Relaxed structures: HfTi3CrC5

In HfTi3CrC5, every Cr atom was replaced by Mo or W. Each began in the structure of HfTi3CrC5, and the atoms and the lattice relaxed within its symmetry.

HfTi3CrC5 (R3m), relaxed in OFR2 (VASP):
{"group": "R3m", "cell": {"a": 3.07, "c": 37.292}, "sites": [["C", "3a", 0, 0, 0.0954], ["C", "3a", 0, 0, 0.3031], ["C", "3a", 0, 0, 0.5029], ["C", "3a", 0, 0, 0.6954], ["C", "3a", 0, 0, 0.9031], ["Cr", "3a", 0, 0, 0.9992], ["Hf", "3a", 0, 0, 0.7992], ["Ti", "3a", 0, 0, 0.203], ["Ti", "3a", 0, 0, 0.3953], ["Ti", "3a", 0, 0, 0.6032]]}

HfTi3CrC5 (R3m), relaxed in vdW-DF-C09 (SIESTA):
{"group": "R3m", "cell": {"a": 3.062, "c": 37.219}, "sites": [["C", "3a", 0, 0, 0.0968], ["C", "3a", 0, 0, 0.3048], ["C", "3a", 0, 0, 0.4968], ["C", "3a", 0, 0, 0.6968], ["C", "3a", 0, 0, 0.9049], ["Cr", "3a", 0, 0, 0.0008], ["Hf", "3a", 0, 0, 0.2007], ["Ti", "3a", 0, 0, 0.3968], ["Ti", "3a", 0, 0, 0.6048], ["Ti", "3a", 0, 0, 0.7969]]}

HfTi3MoC5 (R3m), relaxed in PBEsol (VASP):
{"group": "R3m", "cell": {"a": 3.084, "c": 37.877}, "sites": [["C", "3a", 0, 0, 0.0985], ["C", "3a", 0, 0, 0.3013], ["C", "3a", 0, 0, 0.497], ["C", "3a", 0, 0, 0.7002], ["C", "3a", 0, 0, 0.9031], ["Hf", "3a", 0, 0, 0.1998], ["Mo", "3a", 0, 0, 0.0007], ["Ti", "3a", 0, 0, 0.3996], ["Ti", "3a", 0, 0, 0.6019], ["Ti", "3a", 0, 0, 0.7979]]}

HfTi3MoC5 (R3m), relaxed in OFR2 (VASP):
{"group": "R3m", "cell": {"a": 3.1, "c": 38.064}, "sites": [["C", "3a", 0, 0, 0.0985], ["C", "3a", 0, 0, 0.3012], ["C", "3a", 0, 0, 0.4972], ["C", "3a", 0, 0, 0.7002], ["C", "3a", 0, 0, 0.9029], ["Hf", "3a", 0, 0, 0.1998], ["Mo", "3a", 0, 0, 0.0007], ["Ti", "3a", 0, 0, 0.3996], ["Ti", "3a", 0, 0, 0.6019], ["Ti", "3a", 0, 0, 0.798]]}

HfTi3MoC5 (R3m), relaxed in vdW-DF-C09 (SIESTA):
{"group": "R3m", "cell": {"a": 3.092, "c": 37.989}, "sites": [["C", "3a", 0, 0, 0.0985], ["C", "3a", 0, 0, 0.3012], ["C", "3a", 0, 0, 0.497], ["C", "3a", 0, 0, 0.7003], ["C", "3a", 0, 0, 0.9031], ["Hf", "3a", 0, 0, 0.1998], ["Mo", "3a", 0, 0, 0.0007], ["Ti", "3a", 0, 0, 0.3996], ["Ti", "3a", 0, 0, 0.602], ["Ti", "3a", 0, 0, 0.7979]]}

HfTi3WC5 (R3m), relaxed in OFR2 (VASP):
{"group": "R3m", "cell": {"a": 3.102, "c": 38.056}, "sites": [["C", "3a", 0, 0, 0.0971], ["C", "3a", 0, 0, 0.2999], ["C", "3a", 0, 0, 0.5028], ["C", "3a", 0, 0, 0.6986], ["C", "3a", 0, 0, 0.9015], ["Hf", "3a", 0, 0, 0.8002], ["Ti", "3a", 0, 0, 0.202], ["Ti", "3a", 0, 0, 0.3983], ["Ti", "3a", 0, 0, 0.6003], ["W", "3a", 0, 0, 0.9993]]}

HfTi3WC5 (R3m), relaxed in vdW-DF-C09 (SIESTA):
{"group": "R3m", "cell": {"a": 3.095, "c": 37.985}, "sites": [["C", "3a", 0, 0, 0.0985], ["C", "3a", 0, 0, 0.3014], ["C", "3a", 0, 0, 0.497], ["C", "3a", 0, 0, 0.7002], ["C", "3a", 0, 0, 0.903], ["Hf", "3a", 0, 0, 0.1997], ["Ti", "3a", 0, 0, 0.3998], ["Ti", "3a", 0, 0, 0.6018], ["Ti", "3a", 0, 0, 0.7979], ["W", "3a", 0, 0, 0.0007]]}
